Relaxed structures: In4GaN4As

In In4GaN4As, every In atom was replaced by Al or Sb. Each began in the structure of In4GaN4As, and the atoms and the lattice relaxed within its symmetry.

In4GaN4As (I-4m2), relaxed in r2SCAN (VASP):
{"group": "I-4m2", "cell": {"a": 3.603, "c": 25.818}, "sites": [["As", "2c", 0, 0.5, 0.25], ["Ga", "2b", 0, 0, 0.5], ["In", "4e", 0, 0, 0.0835], ["In", "4e", 0, 0, 0.321], ["N", "4f", 0, 0.5, 0.0363], ["N", "4f", 0, 0.5, 0.6315]]}

In4GaN4As (I-4m2), relaxed in MS0 (VASP):
{"group": "I-4m2", "cell": {"a": 3.595, "c": 26.032}, "sites": [["As", "2c", 0, 0.5, 0.25], ["Ga", "2b", 0, 0, 0.5], ["In", "4e", 0, 0, 0.0838], ["In", "4e", 0, 0, 0.321], ["N", "4f", 0, 0.5, 0.0365], ["N", "4f", 0, 0.5, 0.6318]]}

In4GaN4As (I-4m2), relaxed in SCAN (VASP):
{"group": "I-4m2", "cell": {"a": 3.588, "c": 25.886}, "sites": [["As", "2c", 0, 0.5, 0.25], ["Ga", "2b", 0, 0, 0.5], ["In", "4e", 0, 0, 0.0838], ["In", "4e", 0, 0, 0.3209], ["N", "4f", 0, 0.5, 0.0366], ["N", "4f", 0, 0.5, 0.6318]]}

Al4GaN4As (I-4m2), relaxed in PBEsol (VASP):
{"group": "I-4m2", "cell": {"a": 3.258, "c": 23.591}, "sites": [["Al", "4e", 0, 0, 0.0902], ["Al", "4e", 0, 0, 0.3236], ["As", "2c", 0, 0.5, 0.25], ["Ga", "2b", 0, 0, 0.5], ["N", "4f", 0, 0.5, 0.0471], ["N", "4f", 0, 0.5, 0.6338]]}

Al4GaN4As (I-4m2), relaxed in SCAN (VASP):
{"group": "I-4m2", "cell": {"a": 3.262, "c": 23.38}, "sites": [["Al", "4e", 0, 0, 0.0907], ["Al", "4e", 0, 0, 0.3225], ["As", "2c", 0, 0.5, 0.25], ["Ga", "2b", 0, 0, 0.5], ["N", "4f", 0, 0.5, 0.0476], ["N", "4f", 0, 0.5, 0.6342]]}

Sb4GaN4As (I-4m2), unstable to distortion according to a learned potential, relaxed in PBEsol (VASP):
{"group": "I-4m2", "cell": {"a": 3.182, "c": 35.267}, "sites": [["As", "2c", 0, 0.5, 0.25], ["Ga", "2b", 0, 0, 0.5], ["N", "4f", 0, 0.5, 0.0317], ["N", "4f", 0, 0.5, 0.6377], ["Sb", "4e", 0, 0, 0.0755], ["Sb", "4e", 0, 0, 0.3257]]}

Sb4GaN4As (I-4m2), unstable to distortion according to a learned potential, relaxed in MS0 (VASP):
{"group": "I-4m2", "cell": {"a": 3.172, "c": 35.67}, "sites": [["As", "2c", 0, 0.5, 0.25], ["Ga", "2b", 0, 0, 0.5], ["N", "4f", 0, 0.5, 0.0313], ["N", "4f", 0, 0.5, 0.6399], ["Sb", "4e", 0, 0, 0.075], ["Sb", "4e", 0, 0, 0.3242]]}

Sb4GaN4As (I-4m2), unstable to distortion according to a learned potential, relaxed in SCAN (VASP):
{"group": "I-4m2", "cell": {"a": 3.193, "c": 35.71}, "sites": [["As", "2c", 0, 0.5, 0.25], ["Ga", "2b", 0, 0, 0.5], ["N", "4f", 0, 0.5, 0.0312], ["N", "4f", 0, 0.5, 0.6403], ["Sb", "4e", 0, 0, 0.0743], ["Sb", "4e", 0, 0, 0.3245]]}

Sb4GaN4As (I-4m2), held on the lattice of In4GaN4As, relaxed in r2SCAN (VASP):
{"group": "I-4m2", "cell": {"a": 3.603, "c": 25.817}, "sites": [["As", "2c", 0, 0.5, 0.25], ["Ga", "2b", 0, 0, 0.5], ["N", "4f", 0, 0.5, 0.0335], ["N", "4f", 0, 0.5, 0.6158], ["Sb", "4e", 0, 0, 0.0783], ["Sb", "4e", 0, 0, 0.3237]]}

Sb4GaN4As (I-4m2), held on the lattice of In4GaN4As, relaxed in PBEsol (VASP):
{"group": "I-4m2", "cell": {"a": 3.572, "c": 26.052}, "sites": [["As", "2c", 0, 0.5, 0.25], ["Ga", "2b", 0, 0, 0.5], ["N", "4f", 0, 0.5, 0.0341], ["N", "4f", 0, 0.5, 0.6197], ["Sb", "4e", 0, 0, 0.0792], ["Sb", "4e", 0, 0, 0.3239]]}

Sb4GaN4As (I-4m2), held on the lattice of In4GaN4As, relaxed in SCAN (VASP):
{"group": "I-4m2", "cell": {"a": 3.587, "c": 25.888}, "sites": [["As", "2c", 0, 0.5, 0.25], ["Ga", "2b", 0, 0, 0.5], ["N", "4f", 0, 0.5, 0.0336], ["N", "4f", 0, 0.5, 0.6167], ["Sb", "4e", 0, 0, 0.0785], ["Sb", "4e", 0, 0, 0.3232]]}
